Computed properties of HfMo2S6 (P-31m)

This crystal was modelled from HfTi2S6 (P-31m) by replacing Ti by Zr, then replacing Zr by Mo.

VASP relaxed the cell in r2SCAN+D3(BJ), with PBE PAW potentials (S, Mo_sv, Hf_pv), a 450 eV cutoff, Gaussian smearing of 0.1 eV. That geometry also served for the hybrid HSE06+D3(BJ) (VASP).

Computing times, on virtual CPUs of a shared Intel Xeon server
Method | k-points | One run
r2SCAN+D3(BJ) (VASP) | 6×6×5 | not given
r2SCAN (Quantum ESPRESSO) | 6×6×5 | 3.1 min on 6 CPUs
HSE06+D3(BJ) (VASP) | 6×6×6 | not given
MN12-SX (VASP) | 3×3×3 | not given
PBEsol+DMFT (w2dynamics) | 6×6×6 | not given
One run is the wall time to compute the 9-atom cell from scratch, at fixed geometry with those k-points, plus any analysis of its bands, orbitals and charges, which differs between methods. HSE06+D3(BJ) (VASP) takes its exact exchange from every second k-point along each axis. DMFT's k-points and times are for primitive cells, which can have fewer atoms, and one run covers its bands and all the iterations of its loop.

A machine-learned potential finds that this structure, once disturbed, distorts and gains at least 19 meV per atom. The formation energy's elemental references include the S8 molecule. HSE06+D3(BJ) tends to make a metal's bands too wide and its moments too large, so a GGA is often nearer to measurement. The density of states is a broadened average over interpolated bands, and can be 20% or more from the value at the Fermi level itself.

The crystal is trigonal, P-31m (No. 162), with a = 5.784 Å, c = 5.852 Å. Its sites are S 6k (0, 0.3406, 0.259); Mo 2c (1/3, 2/3, 0); Hf 1a (0, 0, 0).

Formation energy (eV/atom): r2SCAN+D3(BJ) gives −1.056
Volume per atom (Å³): r2SCAN+D3(BJ) gives 18.84
Density of states within 0.4 eV of E_F (states/eV per atom): r2SCAN+D3(BJ) gives 0.51, HSE06+D3(BJ) gives 0.36

It has no band gap in r2SCAN+D3(BJ), and the states at the Fermi level are mainly Mo d and S p. It has none in HSE06+D3(BJ) either. Dynamical mean-field theory (PBEsol+DMFT in w2dynamics; U = 3.2 eV and J = 0.53 eV on Mo d; a static U of 3 eV on S p) describes the paramagnet at 600 K. Such results depend on U and J, and some true Mott insulators stay metals. The paramagnet is a Fermi liquid. It has a mass enhancement of 1.2 and no large unscreened d moment.

At 0 K, r2SCAN+D3(BJ) finds a vibration that is very soft or unstable.